Relaxed structures from a DFT study of Y on In's site in ZnInGaO4 (R3m)

They can include metastable forms and reference structures, such as a clean host or a free molecule. Learned potentials proposed many of the starting structures, and made any amorphous part.

A periodic cell (Ga9In8O36YZn9), relaxed in r2SCAN:
63
Lattice="-4.966 -8.6013 0 4.966 -8.6013 0 -1.6553 -4.7785 8.5883" pbc="T T T"
Zn -3.306 -11.466 0.011
Zn -1.656 -8.607 0.012
Zn 1.659 -8.599 0.011
Zn 3.31 -5.74 0.01
O -1.645 -12.422 0.548
O 1.652 -12.423 0.543
O 0.002 -9.568 0.549
O -1.649 -6.69 0.547
O 0.002 -3.829 0.546
O 0.003 -15.326 0.57
O -3.339 -9.541 0.576
O 3.342 -9.544 0.569
O 1.65 -6.687 0.558
Ga 0.004 -15.266 2.519
O -1.662 -14.331 2.477
O 1.671 -14.331 2.482
Ga -1.65 -12.425 2.523
Ga 1.658 -12.424 2.515
O -3.307 -11.482 2.475
O 0.003 -11.469 2.518
O 3.315 -11.482 2.48
Ga -3.286 -9.57 2.523
Ga 0.003 -9.56 2.525
Ga 3.292 -9.572 2.518
O -1.641 -8.596 2.475
O 1.649 -8.597 2.475
Ga -1.65 -6.689 2.517
Ga 1.655 -6.689 2.523
O 0.002 -5.734 2.521
Ga 0.002 -3.825 2.516
O 0.003 -17.204 2.696
O -0.003 -15.148 4.448
O 3.185 -9.626 4.448
O -3.303 -15.296 4.472
O -4.96 -12.415 4.469
O -1.658 -12.429 4.475
O 1.659 -12.425 4.467
O -3.183 -9.631 4.451
O 0.003 -9.552 4.478
O -1.659 -6.699 4.471
Y 0.003 -17.206 5.385
In 0.003 -11.473 5.536
In 0.002 -5.733 5.518
In -1.666 -14.31 5.573
In 1.662 -14.313 5.555
In -3.297 -11.488 5.572
In 3.298 -11.484 5.554
In -1.634 -8.602 5.573
In 1.633 -8.603 5.573
O -1.688 -16.225 6.598
O -3.329 -13.388 6.628
O 0.004 -13.367 6.632
O -4.97 -10.554 6.611
O -1.641 -10.52 6.62
O 1.646 -10.521 6.63
O -3.279 -7.62 6.611
O -0.001 -7.624 6.626
O -1.646 -4.783 6.596
Zn -1.652 -4.781 8.542
Zn -1.654 -16.248 8.556
Zn -4.963 -10.518 8.573
Zn -1.651 -10.517 8.581
Zn -3.305 -7.646 8.573

A periodic cell (Ga9In8O36YZn9, charge +2), relaxed in r2SCAN:
63
Lattice="-4.966 -8.6013 0 4.966 -8.6013 0 -1.6553 -4.7785 8.5883" pbc="T T T"
Zn 1.648 -8.596 0.018
Zn 0.059 -11.524 0.14
Zn 1.64 -14.278 0.169
O -1.658 -12.441 0.515
O -0.012 -9.601 0.483
O -3.324 -9.538 0.528
O -1.654 -6.643 0.529
O -0.018 -15.318 0.565
O 1.756 -12.377 0.638
O 3.351 -9.545 0.554
O 1.616 -6.68 0.561
O 0.014 -3.827 0.554
O -1.63 -8.571 2.431
O 1.628 -8.595 2.45
Ga -0.011 -15.25 2.492
O -1.679 -14.332 2.495
O 1.663 -14.337 2.482
Ga -1.644 -12.424 2.455
O -3.297 -11.477 2.49
O 0.013 -11.469 2.456
Ga -3.258 -9.568 2.451
Ga -0.008 -9.563 2.502
Ga 3.284 -9.573 2.481
Ga -1.638 -6.669 2.535
Ga 1.656 -6.697 2.523
Ga 0.017 -3.799 2.516
Ga 1.688 -12.411 2.567
O 3.352 -11.475 2.58
O 0.028 -17.193 2.693
O 0.03 -5.704 2.655
O -1.596 -12.4 4.401
O -3.143 -9.653 4.421
O 3.178 -9.59 4.408
O -0.026 -15.107 4.456
O 1.619 -12.448 4.483
O -0.029 -9.571 4.453
O -1.659 -6.685 4.489
O -3.195 -15.353 4.563
O -4.939 -12.285 4.573
Y 0.088 -17.163 5.133
In -3.185 -11.507 5.426
In -1.641 -14.21 5.458
In -0.016 -11.475 5.539
In 3.217 -11.453 5.499
In 1.602 -8.686 5.539
In 0.016 -5.715 5.508
In 1.682 -14.306 5.603
In -1.611 -8.58 5.577
O -3.283 -13.351 6.579
O -0.036 -13.406 6.629
O 1.56 -10.572 6.609
O -1.702 -10.518 6.594
O -3.297 -7.639 6.569
O 0.055 -7.622 6.601
O -1.615 -4.719 6.585
O -0.66 -18.489 6.861
O -1.427 -17.164 6.863
Zn -3.272 -7.64 8.531
Zn -1.647 -4.77 8.53
Zn -3.296 -13.352 8.576
Zn -1.648 -10.494 8.553
Zn 1.627 -10.537 8.568
Zn 0.005 -7.643 8.571

A periodic cell (Ga25In24O100YZn25), relaxed in r2SCAN:
175
Lattice="-8.2766 -4.7785 8.5883 0 9.557 8.5883 -8.2766 4.7785 -8.5883" pbc="T T T"
Ga -9.956 3.809 -6.053
Ga -6.596 3.809 -6.053
Ga -8.276 6.719 -6.053
O -8.276 4.779 -5.898
O -10.042 3.761 -4.122
O -6.513 3.761 -4.122
O -8.277 6.817 -4.122
Y -8.277 4.779 -3.167
In -13.25 1.908 -3.033
In -9.947 1.884 -3.018
In -6.608 1.885 -3.017
In -3.305 1.909 -3.034
In -11.62 4.78 -3.017
In -4.935 4.781 -3.017
In -9.95 7.674 -3.017
In -6.604 7.674 -3.018
In -8.277 10.521 -3.033
O -8.277 2.828 -1.983
O -11.604 2.859 -1.965
O -4.952 2.859 -1.965
O -9.968 5.756 -1.982
O -6.587 5.755 -1.983
O -8.277 8.62 -1.964
Zn -13.246 0 -0.002
Zn -11.589 2.866 0
Zn -8.277 2.863 -0.021
Zn -4.963 2.866 0
Zn -9.936 5.737 -0.021
Zn -6.617 5.737 -0.021
Zn -8.277 8.604 0
O -8.278 4.78 0.546
O -13.246 1.91 0.557
O -9.933 1.909 0.556
O -6.621 1.909 0.556
O -3.307 1.91 0.557
O -11.591 4.781 0.556
O -4.963 4.78 0.556
O -9.935 7.648 0.556
O -6.619 7.649 0.556
O -8.277 10.517 0.557
Ga -11.582 -0.955 2.529
Ga -8.276 -0.957 2.526
Ga -4.971 -0.956 2.529
O -13.229 0.006 2.496
O -9.928 0.001 2.507
O -6.624 0.001 2.507
O -3.323 0.006 2.497
Ga -13.237 1.914 2.528
Ga -9.929 1.913 2.525
Ga -6.623 1.913 2.525
Ga -3.315 1.914 2.527
O -14.885 2.876 2.499
O -11.583 2.87 2.508
O -8.276 2.87 2.505
O -4.969 2.869 2.508
O -1.666 2.876 2.497
Ga -14.894 4.784 2.529
Ga -11.584 4.78 2.525
Ga -8.277 4.779 2.521
Ga -4.968 4.78 2.525
Ga -1.657 4.783 2.529
O -13.239 5.737 2.506
O -9.93 5.733 2.508
O -6.623 5.733 2.505
O -3.313 5.736 2.507
Ga -13.244 7.647 2.526
Ga -9.932 7.643 2.525
Ga -6.621 7.643 2.525
Ga -3.309 7.646 2.526
O -11.587 8.597 2.506
O -8.276 8.597 2.508
O -4.965 8.598 2.507
Ga -11.589 10.508 2.529
Ga -8.276 10.507 2.528
Ga -4.963 10.508 2.529
O -9.933 11.454 2.499
O -6.62 11.454 2.496
O -11.57 -0.957 4.481
O -8.277 -0.958 4.477
O -4.985 -0.958 4.481
O -13.238 1.915 4.479
O -9.929 1.912 4.476
O -6.625 1.911 4.476
O -3.316 1.915 4.479
O -14.891 4.797 4.481
O -11.587 4.783 4.476
O -8.277 4.779 4.475
O -4.968 4.782 4.476
O -1.663 4.797 4.481
O -13.246 7.648 4.477
O -9.935 7.644 4.476
O -6.62 7.643 4.476
O -3.309 7.648 4.477
O -11.599 10.499 4.482
O -8.278 10.507 4.479
O -4.956 10.499 4.481
In -8.278 -2.869 5.548
In -11.581 2.873 5.547
In -8.277 2.87 5.548
In -4.974 2.872 5.547
In -9.931 5.734 5.548
In -6.624 5.734 5.548
In -14.901 8.604 5.548
In -8.278 8.594 5.547
In -1.654 8.604 5.548
In -9.923 0.001 5.553
In -6.632 0 5.553
In -13.239 5.744 5.553
In -3.316 5.744 5.553
In -11.593 8.594 5.553
In -4.962 8.594 5.553
O -9.924 -1.914 6.618
O -6.631 -1.914 6.619
O -11.567 0.964 6.616
O -8.277 0.96 6.612
O -4.988 0.964 6.616
O -13.226 3.839 6.616
O -9.929 3.826 6.61
O -6.626 3.826 6.61
O -3.328 3.839 6.616
O -14.897 6.701 6.619
O -11.586 6.689 6.612
O -8.278 6.686 6.61
O -4.969 6.689 6.612
O -1.657 6.701 6.619
O -9.938 9.535 6.615
O -6.618 9.536 6.616
O -13.251 9.551 6.618
O -3.304 9.552 6.618
Zn -9.93 -1.913 8.586
Zn -6.623 -1.913 8.586
Zn -11.583 0.958 8.584
Zn -8.277 0.959 8.579
Zn -4.97 0.958 8.584
Zn -13.24 3.826 8.583
Zn -9.93 3.824 8.577
Zn -6.623 3.824 8.578
Zn -3.314 3.826 8.584
Zn -14.899 6.693 8.586
Zn -11.585 6.689 8.579
Zn -8.277 6.689 8.577
Zn -4.969 6.689 8.58
Zn -1.654 6.693 8.586
Zn -9.933 9.554 8.583
Zn -6.621 9.553 8.584
Zn -3.308 9.557 8.586
O -9.927 0 9.146
O -6.626 0 9.146
O -11.584 2.87 9.145
O -8.277 2.869 9.146
O -4.97 2.87 9.145
O -13.241 5.739 9.145
O -9.931 5.734 9.145
O -6.623 5.734 9.146
O -3.312 5.739 9.146
O -11.59 8.599 9.145
O -8.277 8.598 9.145
O -4.963 8.598 9.146
O -8.276 -2.892 9.169
O -14.92 8.615 9.168
O -1.633 8.614 9.169
O -8.276 0.957 11.1
Ga -8.276 2.868 11.115
O -9.931 3.823 11.097
O -6.622 3.823 11.098
Ga -9.931 5.734 11.114
Ga -6.622 5.734 11.115
O -11.586 6.69 11.099
O -8.276 6.689 11.097
O -4.966 6.689 11.1
O -8.277 2.869 13.066
O -9.932 5.735 13.066
O -6.623 5.734 13.066
O -8.277 4.78 15.192
Zn -8.277 4.779 17.149

A periodic cell (Ga9In8O36YZn9), relaxed in HSE06:
63
Lattice="-4.966 -8.6013 0 4.966 -8.6013 0 -1.6553 -4.7785 8.5883" pbc="T T T"
Zn -3.31 -11.466 0.005
Zn -1.657 -8.603 0.005
Zn 1.655 -8.597 0.005
Zn 3.307 -5.737 0.004
O 1.65 -12.421 0.543
O -1.651 -6.688 0.55
O 0 -3.828 0.55
O 0.002 -15.321 0.577
O -1.648 -12.42 0.553
O 0 -9.567 0.553
O -3.336 -9.543 0.583
O 3.338 -9.544 0.576
O 1.65 -6.687 0.56
Ga 0.004 -15.268 2.523
O -1.661 -14.332 2.483
O 1.67 -14.332 2.486
Ga -1.651 -12.426 2.527
Ga 1.659 -12.426 2.518
O -3.307 -11.482 2.482
O 0.005 -11.47 2.523
O 3.315 -11.482 2.486
Ga -3.286 -9.571 2.529
Ga 0.004 -9.56 2.528
Ga 3.293 -9.571 2.523
O -1.64 -8.597 2.482
O 1.65 -8.598 2.482
Ga -1.649 -6.689 2.518
Ga 1.654 -6.689 2.524
O 0.002 -5.735 2.518
Ga 0.003 -3.828 2.518
O 0.004 -17.205 2.704
O -3.303 -15.296 4.472
O -0.001 -15.168 4.455
O -4.96 -12.418 4.471
O -1.656 -12.429 4.481
O 1.66 -12.426 4.474
O -3.2 -9.621 4.46
O 0.004 -9.554 4.482
O 3.204 -9.617 4.455
O -1.657 -6.698 4.471
Y 0.003 -17.204 5.397
In 0.004 -11.471 5.539
In 0.003 -5.735 5.516
In -1.664 -14.315 5.567
In 1.664 -14.318 5.552
In -3.299 -11.488 5.567
In 3.301 -11.483 5.552
In -1.632 -8.601 5.568
In 1.635 -8.602 5.567
O -1.683 -16.229 6.587
O -3.326 -13.388 6.612
O 0.005 -13.37 6.618
O -4.969 -10.546 6.598
O -1.644 -10.518 6.607
O 1.65 -10.52 6.618
O -3.283 -7.625 6.598
O 0 -7.627 6.612
O -1.646 -4.783 6.591
Zn -1.653 -4.78 8.547
Zn -1.659 -16.245 8.555
Zn -4.965 -10.518 8.57
Zn -1.652 -10.515 8.575
Zn -3.306 -7.644 8.569

A periodic cell (Ga9In8O36YZn9, charge +2), relaxed in HSE06:
63
Lattice="-4.966 -8.6013 0 4.966 -8.6013 0 -1.6553 -4.7785 8.5883" pbc="T T T"
Zn 1.64 -8.596 0.006
Zn 0.057 -11.527 0.15
Zn 1.636 -14.275 0.176
O -1.66 -12.436 0.524
O -0.014 -9.601 0.491
O -3.325 -9.539 0.54
O -1.661 -6.651 0.538
O 0.012 -3.828 0.547
O -0.02 -15.31 0.574
O 1.752 -12.378 0.645
O 3.343 -9.545 0.56
O 1.621 -6.682 0.558
Ga -0.013 -15.254 2.493
O -1.677 -14.329 2.508
O 1.665 -14.344 2.491
Ga -1.644 -12.423 2.45
O -3.297 -11.475 2.501
O 0.016 -11.466 2.464
Ga -3.265 -9.565 2.458
Ga -0.008 -9.557 2.503
Ga 3.284 -9.575 2.479
O -1.635 -8.576 2.452
O 1.628 -8.59 2.463
Ga -1.632 -6.673 2.537
Ga 1.661 -6.694 2.514
Ga 0.02 -3.803 2.503
Ga 1.694 -12.415 2.565
O 3.358 -11.479 2.577
O 0.037 -5.705 2.65
O 0.025 -17.192 2.707
O -1.588 -12.394 4.396
O -3.169 -9.642 4.434
O 3.186 -9.593 4.405
O -0.027 -15.131 4.46
O 1.623 -12.449 4.479
O -0.032 -9.571 4.455
O -1.641 -6.676 4.49
O -3.19 -15.353 4.571
O -4.942 -12.283 4.58
Y 0.078 -17.164 5.141
In -1.638 -14.203 5.442
In -3.18 -11.508 5.416
In -0.011 -11.471 5.544
In 3.216 -11.454 5.494
In 1.6 -8.687 5.522
In 0.022 -5.715 5.527
In 1.684 -14.312 5.595
In -1.614 -8.579 5.573
O -3.275 -13.35 6.566
O -0.034 -13.406 6.609
O 1.567 -10.566 6.595
O -1.701 -10.52 6.585
O -3.295 -7.637 6.552
O 0.056 -7.629 6.592
O -1.621 -4.719 6.581
O -0.664 -18.474 6.853
O -1.416 -17.176 6.854
Zn -3.277 -7.641 8.525
Zn -1.651 -4.766 8.539
Zn -3.298 -13.355 8.574
Zn -1.656 -10.502 8.553
Zn 1.627 -10.528 8.562
Zn 0.002 -7.643 8.569

A periodic cell (Ga9In8O36YZn9, charge +2), relaxed in DD-RSH-CAM:
63
Lattice="-4.966 -8.6013 0 4.966 -8.6013 0 -1.6553 -4.7785 8.5883" pbc="T T T"
Zn 1.64 -8.598 0.001
Zn 1.627 -14.275 0.202
Zn 0.058 -11.534 0.173
O -1.661 -12.438 0.543
O -0.012 -9.594 0.509
O -3.324 -9.536 0.55
O -0.024 -15.312 0.594
O 3.34 -9.545 0.574
O -1.658 -6.653 0.558
O 1.63 -6.682 0.562
O 0.015 -3.826 0.554
O 1.752 -12.382 0.658
O 0.016 -11.466 2.45
Ga -0.016 -15.258 2.503
O -1.68 -14.329 2.52
O 1.662 -14.344 2.49
Ga -1.645 -12.422 2.453
O -3.3 -11.475 2.506
Ga -3.266 -9.564 2.464
Ga -0.009 -9.555 2.504
Ga 3.282 -9.574 2.486
O -1.638 -8.578 2.464
O 1.626 -8.587 2.472
Ga -1.63 -6.674 2.544
Ga 1.659 -6.693 2.508
Ga 0.019 -3.804 2.501
Ga 1.695 -12.413 2.57
O 3.36 -11.479 2.568
O 0.039 -5.703 2.625
O 0.025 -17.194 2.697
O -1.582 -12.388 4.388
O -3.171 -9.644 4.437
O 3.184 -9.599 4.404
O -0.027 -15.133 4.46
O 1.625 -12.446 4.476
O -0.033 -9.574 4.452
O -1.633 -6.671 4.49
O -3.192 -15.355 4.575
O -4.945 -12.284 4.588
Y 0.071 -17.168 5.151
In -1.638 -14.193 5.411
In -3.17 -11.513 5.391
In -0.012 -11.471 5.54
In 3.211 -11.457 5.489
In 1.594 -8.692 5.504
In 0.024 -5.714 5.532
In 1.685 -14.306 5.582
In -1.609 -8.581 5.562
O -3.271 -13.348 6.548
O -3.277 -7.626 6.541
O -0.036 -13.402 6.589
O 1.566 -10.565 6.577
O -1.699 -10.524 6.57
O 0.057 -7.631 6.581
O -1.623 -4.72 6.572
O -0.684 -18.464 6.859
O -1.416 -17.198 6.86
Zn -3.275 -7.639 8.531
Zn -1.654 -4.765 8.542
Zn -3.296 -13.353 8.576
Zn -1.657 -10.503 8.551
Zn 1.632 -10.525 8.555
Zn 0.004 -7.642 8.57

A periodic cell (Ga9In8O36YZn9), relaxed in DD-RSH-CAM:
63
Lattice="-4.966 -8.6013 0 4.966 -8.6013 0 -1.6553 -4.7785 8.5883" pbc="T T T"
Zn -3.31 -11.467 0.008
Zn -1.657 -8.602 0.008
Zn 1.655 -8.597 0.009
Zn 3.306 -5.737 0.008
O 0.001 -15.321 0.588
O -1.648 -12.42 0.564
O 1.65 -12.421 0.552
O 0 -9.566 0.564
O -3.334 -9.544 0.592
O 3.338 -9.544 0.588
O -1.65 -6.688 0.561
O 1.651 -6.687 0.57
O 0.001 -3.828 0.56
Ga 0.004 -15.267 2.528
O -1.661 -14.331 2.484
O 1.67 -14.332 2.487
Ga -1.651 -12.426 2.53
Ga 1.659 -12.426 2.521
O -3.307 -11.482 2.483
O 0.004 -11.47 2.522
O 3.315 -11.482 2.487
Ga -3.285 -9.571 2.532
Ga 0.004 -9.559 2.53
Ga 3.292 -9.572 2.528
O -1.641 -8.597 2.483
O 1.649 -8.598 2.483
Ga -1.649 -6.689 2.521
Ga 1.654 -6.689 2.526
O 0.002 -5.735 2.515
Ga 0.003 -3.828 2.521
O 0.004 -17.205 2.697
O -3.306 -15.294 4.47
O -0.001 -15.172 4.455
O -4.96 -12.421 4.468
O -1.655 -12.428 4.479
O 1.659 -12.426 4.473
O -3.204 -9.619 4.459
O 0.004 -9.555 4.48
O 3.207 -9.616 4.455
O -1.655 -6.696 4.469
Y 0.003 -17.204 5.402
In 1.664 -14.317 5.544
In 0.004 -11.471 5.535
In 3.301 -11.484 5.545
In 0.003 -5.735 5.513
In -1.665 -14.314 5.558
In -3.298 -11.488 5.559
In -1.632 -8.601 5.559
In 1.634 -8.603 5.559
O -1.69 -16.225 6.578
O -3.323 -13.386 6.6
O 0.004 -13.37 6.608
O -4.969 -10.554 6.59
O -1.645 -10.518 6.597
O 1.65 -10.52 6.608
O -3.275 -7.621 6.589
O 0 -7.63 6.599
O -1.648 -4.782 6.581
Zn -1.652 -4.78 8.55
Zn -1.66 -16.244 8.56
Zn -4.964 -10.52 8.576
Zn -1.652 -10.515 8.578
Zn -3.304 -7.644 8.576

A periodic cell (Ga9In8O36YZn9, charge +1, net moment 1 μB), relaxed in DD-RSH-CAM:
63
Lattice="-4.966 -8.6013 0 4.966 -8.6013 0 -1.6553 -4.7785 8.5883" pbc="T T T"
Zn -3.307 -11.455 0.004
Zn -1.661 -8.604 0.021
Zn -1.652 -14.342 0.228
O 1.651 -12.421 0.547
O 0.002 -3.829 0.54
O 0.014 -15.329 0.609
O -1.643 -12.404 0.574
O 0.009 -9.566 0.574
O -3.343 -9.535 0.593
O 3.332 -9.548 0.585
O -1.666 -6.69 0.56
O 1.643 -6.709 0.578
O -1.657 -14.336 2.451
O 1.672 -14.32 2.519
Ga -1.657 -12.416 2.525
Ga 1.662 -12.424 2.501
O -3.306 -11.476 2.468
O 3.329 -11.49 2.529
Ga -3.29 -9.573 2.537
Ga 0.005 -9.56 2.525
Ga 3.295 -9.577 2.519
O -1.642 -8.6 2.501
O 1.66 -8.606 2.536
Ga -1.651 -6.69 2.524
Ga 1.644 -6.696 2.524
O -0.001 -5.746 2.486
Ga 0.026 -3.845 2.477
Ga 0.014 -15.278 2.558
O 0.011 -11.476 2.557
O -0.012 -17.22 2.725
O -4.89 -12.468 4.43
O -3.296 -15.262 4.458
O -0.005 -15.171 4.47
O -1.683 -12.455 4.463
O 1.669 -12.386 4.502
O 3.175 -9.655 4.503
O -3.201 -9.633 4.473
O 0.014 -9.564 4.491
O -1.645 -6.691 4.481
Y 0.005 -17.212 5.419
In 3.418 -11.559 5.37
In -0.05 -11.505 5.436
In 1.67 -14.317 5.547
In 1.633 -8.536 5.473
In 0.012 -5.745 5.535
In -1.664 -14.315 5.583
In -3.286 -11.494 5.576
In -1.632 -8.605 5.559
O -1.697 -16.231 6.566
O -3.323 -13.388 6.613
O 0.009 -13.356 6.588
O -5.004 -10.585 6.57
O -1.616 -10.533 6.59
O -3.28 -7.624 6.582
O 0.014 -7.638 6.592
O -1.647 -4.742 6.563
O 1.49 -10.41 6.75
Zn -1.654 -4.778 8.546
Zn -1.661 -16.24 8.551
Zn 0.001 -13.38 8.574
Zn -4.968 -10.527 8.568
Zn -1.657 -10.53 8.581
Zn -3.302 -7.643 8.563

A periodic cell (Ga9In8O36YZn9, charge +1, net moment 1 μB), relaxed in HSE06:
63
Lattice="-4.966 -8.6013 0 4.966 -8.6013 0 -1.6553 -4.7785 8.5883" pbc="T T T"
Zn -1.659 -8.603 0.01
Zn -1.663 -14.332 0.121
O -1.635 -12.407 0.528
O 1.645 -6.705 0.525
O -0.005 -3.824 0.546
O 0.016 -15.327 0.581
O 1.661 -12.422 0.55
O 0.004 -9.566 0.561
O 3.338 -9.554 0.585
O -3.336 -9.537 0.591
O -1.655 -6.69 0.555
O -1.68 -14.328 2.334
Ga 0.031 -15.286 2.52
O 1.677 -14.324 2.507
Ga -1.647 -12.394 2.544
Ga 1.665 -12.42 2.523
O -3.299 -11.489 2.458
O 0.005 -11.472 2.517
O 3.318 -11.484 2.51
Ga -3.281 -9.575 2.531
Ga 0.008 -9.563 2.541
Ga 3.288 -9.583 2.532
O -1.63 -8.603 2.496
O 1.651 -8.596 2.481
Ga -1.645 -6.694 2.52
O 0.013 -5.743 2.482
Ga 0.004 -3.83 2.514
Ga 1.628 -6.71 2.551
O -0.008 -17.219 2.724
O -0.039 -15.148 4.426
O -3.281 -15.28 4.468
O -1.658 -12.461 4.47
O -4.952 -12.429 4.464
O 1.653 -12.398 4.503
O -3.194 -9.633 4.455
O 0.029 -9.571 4.512
O 3.165 -9.634 4.492
O -1.645 -6.695 4.466
Y -0.001 -17.205 5.379
In 1.663 -14.318 5.531
In 0.002 -5.731 5.525
In -1.666 -14.319 5.607
In -3.303 -11.495 5.565
In -0.01 -11.485 5.56
In 3.318 -11.499 5.559
In -1.633 -8.601 5.556
In 1.637 -8.586 5.594
O -1.677 -16.234 6.592
O -3.328 -13.387 6.618
O 0.009 -13.38 6.619
O -4.97 -10.545 6.589
O -1.648 -10.526 6.602
O -3.29 -7.621 6.574
O 0.001 -7.624 6.609
O -1.65 -4.785 6.588
O 1.642 -10.522 6.737
Zn -3.307 -7.643 8.546
Zn -1.657 -4.791 8.54
Zn -1.628 -16.236 8.553
Zn 0.008 -13.414 8.583
Zn -4.956 -10.511 8.555
Zn -1.682 -10.5 8.566
Zn -0.019 -7.627 8.587
